Magnetic moments of KSc2CrF10 (Pmma)

The starting structure is that of CsSc3F10 (Pmma), with the Sc on one of its sites replaced by Cr, and Cs replaced by K.

Method
VASP relaxed the atoms and the lattice in PBE+U, with PBE PAW potentials (F, K_sv, Sc_sv, Cr_pv), a 520 eV cutoff, Gaussian smearing of 0.05 eV, U = 3.7 eV on Cr d and 3×3×4 k-points along the computed cell's own vectors. r2SCAN was run once at that geometry, with no U, from the same starting spins. Its potential for Cr has the 3p shell in the core. The spins are collinear and spin–orbit coupling is left out, so no moment has an orbital part. An atom's moment is the part within a sphere round it, so the atoms' moments needn't add up to the cell's. In a test, such moments on V to Ni lay typically 0.2 to 0.4 μB from measured ordered moments. In a test, a search of spin orders like the one below ended with antiparallel spins for three in four known antiferromagnets, and with parallel ones for seven in eight ferromagnets.

Computing times, on virtual CPUs of a shared Intel Xeon server
Method | k-points | Work | Runs | Total CPU time
PBE+U (VASP) | 3×3×4 | 1 cell of 28 atoms, relaxed | 5 | 4 h
r2SCAN (VASP) | 3×3×4 | 1 cell of 28 atoms, fixed geometry | 1 | 2.5 h
A total includes any relaxation, mostly from another method's geometry, and further runs for band edges, spin states, other properties or references, whose cells and meshes can differ.

The PBE+U formation energy is against the pure elements, each relaxed by the same method but with no U on Cr. It includes the fitted corrections of Wang et al. (2021) that the Materials Project uses: −0.462 eV for each F and −1.999 eV for each Cr. In a test on known compounds, such values lay typically 0.05 eV per atom from measured enthalpies, and over 0.18 in one case of ten. It doesn't show whether the crystal is stable against other compounds.

Structure
The crystal is orthorhombic (Pmma). Its 28-atom cell in POSCAR format:
KSc2CrF10
1.0
7.8895 0 0
0 7.5887 0
0 0 6.5775
F K Sc Cr
20 2 4 2
Direct
0.4734 0.5 0.8186
0.9734 0.5 0.1814
0.5266 0.5 0.1814
0.0266 0.5 0.8186
0.5 0 0
0 0 0
0.0427 0.191 0.6907
0.5427 0.809 0.3093
0.9573 0.191 0.3093
0.4573 0.809 0.6907
0.75 0.2825 0.9352
0.25 0.7175 0.0648
0.25 0.2825 0.0648
0.75 0.7175 0.9352
0.75 0 0.5649
0.25 0 0.4351
0.4573 0.191 0.6907
0.9573 0.809 0.3093
0.5427 0.191 0.3093
0.0427 0.809 0.6907
0.75 0.5 0.5087
0.25 0.5 0.4913
0.5 0.7315 0
0 0.2685 0
0.5 0.2685 0
0 0.7315 0
0.5 0 0.5
0 0 0.5

Spin moments in μB, in the same order of atoms:
PBE+U: 0.00 0.00 0.00 0.00 0.00 0.00 0.00 0.00 0.00 0.00 0.00 0.00 0.00 0.00 0.00 0.00 0.00 0.00 0.00 0.00 0.00 0.00 0.00 0.00 0.00 0.00 2.91 −2.91
r2SCAN: 0.00 0.00 0.00 0.00 0.00 0.00 −0.01 0.01 −0.01 0.01 0.00 0.00 0.00 0.00 0.00 0.00 0.01 −0.01 0.01 −0.01 0.00 0.00 0.00 0.00 0.00 0.00 2.87 −2.87

Results
Property | Method and value
Net spin moment of the 28-atom cell | PBE+U gives 0.00 μB, r2SCAN gives 0.00 μB
Formation energy | PBE+U gives −3.775 eV/atom
Volume | PBE+U gives 14.06 Å³ per atom

In PBE+U the state given has antiparallel spins that cancel, and a gap at the computed k-points. Its spins started with sizes of 4 μB on Cr. The crystal was first relaxed from a start with parallel spins, and one other pattern of signs was then tried at that geometry. That lay 4 meV per atom of Cr below the first state, so it was relaxed in its turn and is the one given. The first had parallel spins, with a net moment of 6.00 μB for this cell. So small a difference leaves the true order open. The relaxation kept the symmetry of the atoms and their starting spins. Any distortions of under 0.02 Å were then averaged out.